NbVC2 (Pmmm)

This crystal was derived from NbC (Fm-3m) by making a 3 + 3 superlattice of Nb and V (110) planes.

How was it computed?
r2SCAN: meta-GGA DFT (our DFT code), gave the structure
HSE06: hybrid DFT (our DFT code), relaxed for itself
PBEsol: plane-wave DFT (our DFT code), relaxed for itself

Computing times, on virtual CPUs of a shared AMD EPYC server
Method | k-points | One run
r2SCAN (our DFT code) | 10×7×3 | 46 s on 1 CPU
r2SCAN (GPAW) | 10×7×3 | not given
PBEsol (our DFT code) | 10×7×3 | 30 s on 1 CPU
rMS-RPBEl (VASP) | 10×7×3 | not given
HISS (our DFT code) | 10×7×3 | 80 s on 4 CPUs
HSE06 (our DFT code) | 10×7×3 | 72 s on 4 CPUs
One run is the wall time to compute the 12-atom cell from scratch, at fixed geometry with those k-points, plus any analysis of its bands, orbitals and charges, which differs between methods.

The formation energy's elemental references include diamond-cubic C. HSE06 tends to make a metal's bands too wide and its moments too large, so a GGA is often nearer to measurement. The density of states is a broadened average over interpolated bands, and can be 20% or more from the value at the Fermi level itself.

Where are the atoms?
The crystal is orthorhombic (Pmmm). Its primitive cell in JSON:
{"lattice_angstrom": [[3.0578, 0.0, 0.0], [0.0, 4.3576, 0.0], [0.0, 0.0, 9.144]], "species": ["C", "C", "C", "C", "C", "C", "V", "V", "V", "Nb", "Nb", "Nb"], "fractional": [[0.0, 0.5, 0.0129], [0.0, 0.5, 0.3204], [0.0, 0.5, 0.6667], [0.5, 0.0, 0.1667], [0.5, 0.0, 0.488], [0.5, 0.0, 0.8453], [0.0, 0.0, 0.0095], [0.0, 0.0, 0.3238], [0.5, 0.5, 0.1667], [0.0, 0.0, 0.6667], [0.5, 0.5, 0.4892], [0.5, 0.5, 0.8441]]}

What does the calculation predict?
Property | r2SCAN | HSE06 | PBEsol
Formation energy (eV/atom) | −0.584 | −0.563 | −0.526
Volume per atom (Å³) | 10.15 | 9.92 | 9.94
Bulk modulus (GPa) | n/a | n/a | 318
Density of states within 0.4 eV of E_F (states/eV per atom) | 0.49 | 0.37 | 0.49

It has no band gap in r2SCAN, and the states at the Fermi level are mainly V d and Nb d. It has none in HISS or HSE06 either.

What is known of its stability?
At 0 K, PBEsol finds no imaginary vibration at the zone centre, though the machine-learned potential SevenNet-l3i5 finds it unstable against strain.